Relaxed structures: ZrPtS2Se2

A uniaxial stress strained a sheet of ZrPtS2Se2 along a shortest lattice vector. Positive strain is tensile. The atoms and the rest of the lattice relaxed, so that the only stress is the imposed one.

A sheet of ZrPtS2Se2, relaxed in MS2 (GPAW):
6
Lattice="3.6579 0 0 0 6.0321 0 0 0 16.2706" pbc="T T F"
Se 0 4.022 6.52
Se 1.829 0.82 6.857
Pt 0 5.901 8.248
Zr 1.829 3.246 8.283
S 0 1.921 9.534
S 1.829 5.203 9.762

A sheet of ZrPtS2Se2, +1.5% uniaxial strain along a shortest lattice vector, relaxed in r2SCAN (VASP):
6
Lattice="3.7304 0 0 0 6.0817 0 0 0 16.2706" pbc="T T F"
Se 0 4.042 6.555
Se 1.865 0.828 6.853
Pt 0 5.971 8.243
Zr 1.865 3.251 8.3
S 0 1.938 9.531
S 1.865 5.257 9.721

A sheet of ZrPtS2Se2, +1.5% uniaxial strain along a shortest lattice vector, relaxed in PBEsol (VASP):
6
Lattice="3.6912 0 0 0 5.9529 0 0 0 16.2706" pbc="T T F"
Se 0 3.944 6.513
Se 1.846 0.802 6.878
Zr 1.846 3.223 8.274
Pt 0 5.806 8.264
S 0 1.902 9.513
S 1.846 5.158 9.761

A sheet of ZrPtS2Se2, +1.5% uniaxial strain along a shortest lattice vector, relaxed in MS2 (GPAW):
6
Lattice="3.7126 0 0 0 6.008 0 0 0 16.2706" pbc="T T F"
Se 0 3.994 6.528
Se 1.856 0.802 6.869
Pt 0 5.878 8.249
Zr 1.856 3.231 8.28
S 0 1.927 9.529
S 1.856 5.196 9.749

A sheet of ZrPtS2Se2, +3% uniaxial strain along a shortest lattice vector, relaxed in r2SCAN (VASP):
6
Lattice="3.7855 0 0 0 6.0594 0 0 0 16.2706" pbc="T T F"
Se 0 4.017 6.563
Se 1.893 0.812 6.863
Pt 0 5.951 8.244
Zr 1.893 3.236 8.297
S 0 1.944 9.527
S 1.893 5.249 9.709

A sheet of ZrPtS2Se2, +3% uniaxial strain along a shortest lattice vector, relaxed in PBEsol (VASP):
6
Lattice="3.7457 0 0 0 5.9273 0 0 0 16.2706" pbc="T T F"
Se 0 3.916 6.52
Se 1.873 0.784 6.89
Zr 1.873 3.209 8.27
Pt 0 5.782 8.265
S 0 1.908 9.508
S 1.873 5.147 9.75

A sheet of ZrPtS2Se2, +3% uniaxial strain along a shortest lattice vector, relaxed in MS2 (GPAW):
6
Lattice="3.7675 0 0 0 5.9851 0 0 0 16.2706" pbc="T T F"
Se 0 3.969 6.536
Se 1.884 0.785 6.88
Pt 0 5.857 8.25
Zr 1.884 3.216 8.278
S 0 1.933 9.524
S 1.884 5.188 9.736

A sheet of ZrPtS2Se2, +4.5% uniaxial strain along a shortest lattice vector, relaxed in r2SCAN (VASP):
6
Lattice="3.8406 0 0 0 6.0372 0 0 0 16.2706" pbc="T T F"
Se 0 3.994 6.571
Se 1.92 0.796 6.874
Pt 0 5.93 8.244
Zr 1.92 3.221 8.295
S 0 1.95 9.522
S 1.92 5.24 9.697

A sheet of ZrPtS2Se2, +4.5% uniaxial strain along a shortest lattice vector, relaxed in PBEsol (VASP):
6
Lattice="3.8003 0 0 0 5.9012 0 0 0 16.2706" pbc="T T F"
Se 0 3.889 6.527
Se 1.9 0.765 6.902
Zr 1.9 3.194 8.266
Pt 0 5.757 8.267
S 0 1.914 9.502
S 1.9 5.136 9.739

A sheet of ZrPtS2Se2, +4.5% uniaxial strain along a shortest lattice vector, relaxed in MS2 (GPAW):
6
Lattice="3.8223 0 0 0 5.9618 0 0 0 16.2706" pbc="T T F"
Se 0 3.943 6.544
Se 1.911 0.768 6.891
Zr 1.911 3.201 8.275
Pt 0 5.836 8.25
S 0 1.939 9.518
S 1.911 5.179 9.725

A sheet of ZrPtS2Se2, +4.5% uniaxial strain along a shortest lattice vector, other dimensions held, relaxed in r2SCAN (VASP):
6
Lattice="3.8406 0 0 0 6.1041 0 0 0 16.2706" pbc="T T F"
Se 0 4.048 6.586
Se 1.92 0.812 6.877
Pt 0 6.002 8.24
Zr 1.92 3.251 8.304
S 0 1.96 9.512
S 1.92 5.292 9.684

A sheet of ZrPtS2Se2, +4.5% uniaxial strain along a shortest lattice vector, other dimensions held, relaxed in PBEsol (VASP):
6
Lattice="3.8003 0 0 0 5.9777 0 0 0 16.2706" pbc="T T F"
Se 0 3.951 6.54
Se 1.9 0.783 6.91
Zr 1.9 3.233 8.273
Pt 0 5.836 8.265
S 0 1.926 9.487
S 1.9 5.194 9.728

A sheet of ZrPtS2Se2, +4.5% uniaxial strain along a shortest lattice vector, other dimensions held, relaxed in MS2 (GPAW):
6
Lattice="3.8223 0 0 0 6.0316 0 0 0 16.2706" pbc="T T F"
Se 0 4.001 6.558
Se 1.911 0.784 6.896
Pt 0 5.909 8.248
Zr 1.911 3.234 8.283
S 0 1.95 9.507
S 1.911 5.232 9.712
